Relaxed structures: InSe

In InSe, every Se atom was replaced by S or Te. Each began in the structure of InSe, and the atoms and the lattice relaxed within its symmetry.

InS (P63/mmc), held on the lattice of InSe, relaxed in PBE+D3(BJ) (VASP):
{"group": "P6_3/mmc", "cell": {"a": 4.033, "c": 16.774}, "sites": [["In", "4f", "1/3", "2/3", 0.1657], ["S", "4f", "1/3", "2/3", 0.5996]]}
